Relaxed structures: YSc5N6

Biaxial strain was applied to YSc5N6 in the (001) plane. Positive strain is tensile. Indices refer to the conventional cell of the ordered crystal (Pmmm). On the cubic axes of the simpler crystal in which Sc and Y aren't told apart, (001) is of the type {110}. The atoms and the rest of the lattice relaxed, so that the only stress is the imposed one.

YSc5N6 (Pmmm), -1% biaxial strain in the (001) plane, relaxed in r2SCAN (VASP):
{"group": "Pmmm", "cell": {"a": 3.2, "b": 4.545, "c": 9.767}, "sites": [["N", "1b", 0.5, 0, 0], ["N", "1g", 0, 0.5, 0.5], ["N", "2r", 0, 0.5, 0.1782], ["N", "2s", 0.5, 0, 0.3356], ["Sc", "1c", 0, 0, 0.5], ["Sc", "2q", 0, 0, 0.1734], ["Sc", "2t", 0.5, 0.5, 0.3376], ["Y", "1f", 0.5, 0.5, 0]]}

YSc5N6 (Pmmm), -1% biaxial strain in the (001) plane, relaxed in PBEsol (Quantum ESPRESSO):
{"group": "Pmmm", "cell": {"a": 3.17, "b": 4.501, "c": 9.676}, "sites": [["N", "1b", 0.5, 0, 0], ["N", "1g", 0, 0.5, 0.5], ["N", "2r", 0, 0.5, 0.1786], ["N", "2s", 0.5, 0, 0.3357], ["Sc", "1c", 0, 0, 0.5], ["Sc", "2q", 0, 0, 0.1735], ["Sc", "2t", 0.5, 0.5, 0.3379], ["Y", "1f", 0.5, 0.5, 0]]}

YSc5N6 (Pmmm), -2% biaxial strain in the (001) plane, relaxed in r2SCAN (VASP):
{"group": "Pmmm", "cell": {"a": 3.168, "b": 4.499, "c": 9.816}, "sites": [["N", "1b", 0.5, 0, 0], ["N", "1g", 0, 0.5, 0.5], ["N", "2r", 0, 0.5, 0.1784], ["N", "2s", 0.5, 0, 0.3357], ["Sc", "1c", 0, 0, 0.5], ["Sc", "2q", 0, 0, 0.1737], ["Sc", "2t", 0.5, 0.5, 0.3376], ["Y", "1f", 0.5, 0.5, 0]]}

YSc5N6 (Pmmm), -2% biaxial strain in the (001) plane, relaxed in PBEsol (Quantum ESPRESSO):
{"group": "Pmmm", "cell": {"a": 3.138, "b": 4.456, "c": 9.728}, "sites": [["N", "1b", 0.5, 0, 0], ["N", "1g", 0, 0.5, 0.5], ["N", "2r", 0, 0.5, 0.1787], ["N", "2s", 0.5, 0, 0.3358], ["Sc", "1c", 0, 0, 0.5], ["Sc", "2q", 0, 0, 0.1739], ["Sc", "2t", 0.5, 0.5, 0.3379], ["Y", "1f", 0.5, 0.5, 0]]}

YSc5N6 (Pmmm), -3% biaxial strain in the (001) plane, relaxed in r2SCAN (VASP):
{"group": "Pmmm", "cell": {"a": 3.136, "b": 4.453, "c": 9.869}, "sites": [["N", "1b", 0.5, 0, 0], ["N", "1g", 0, 0.5, 0.5], ["N", "2r", 0, 0.5, 0.1785], ["N", "2s", 0.5, 0, 0.3358], ["Sc", "1c", 0, 0, 0.5], ["Sc", "2q", 0, 0, 0.174], ["Sc", "2t", 0.5, 0.5, 0.3377], ["Y", "1f", 0.5, 0.5, 0]]}

YSc5N6 (Pmmm), -3% biaxial strain in the (001) plane, relaxed in PBEsol (Quantum ESPRESSO):
{"group": "Pmmm", "cell": {"a": 3.106, "b": 4.41, "c": 9.782}, "sites": [["N", "1b", 0.5, 0, 0], ["N", "1g", 0, 0.5, 0.5], ["N", "2r", 0, 0.5, 0.1789], ["N", "2s", 0.5, 0, 0.3359], ["Sc", "1c", 0, 0, 0.5], ["Sc", "2q", 0, 0, 0.1742], ["Sc", "2t", 0.5, 0.5, 0.338], ["Y", "1f", 0.5, 0.5, 0]]}

YSc5N6 (Pmmm), -3% biaxial strain in the (001) plane, other dimensions held, relaxed in r2SCAN (VASP):
{"group": "Pmmm", "cell": {"a": 3.136, "b": 4.453, "c": 9.721}, "sites": [["N", "1b", 0.5, 0, 0], ["N", "1g", 0, 0.5, 0.5], ["N", "2r", 0, 0.5, 0.1784], ["N", "2s", 0.5, 0, 0.3357], ["Sc", "1c", 0, 0, 0.5], ["Sc", "2q", 0, 0, 0.1735], ["Sc", "2t", 0.5, 0.5, 0.3377], ["Y", "1f", 0.5, 0.5, 0]]}

YSc5N6 (Pmmm), -3% biaxial strain in the (001) plane, other dimensions held, relaxed in PBEsol (Quantum ESPRESSO):
{"group": "Pmmm", "cell": {"a": 3.106, "b": 4.41, "c": 9.627}, "sites": [["N", "1b", 0.5, 0, 0], ["N", "1g", 0, 0.5, 0.5], ["N", "2r", 0, 0.5, 0.1789], ["N", "2s", 0.5, 0, 0.3358], ["Sc", "1c", 0, 0, 0.5], ["Sc", "2q", 0, 0, 0.1737], ["Sc", "2t", 0.5, 0.5, 0.338], ["Y", "1f", 0.5, 0.5, 0]]}
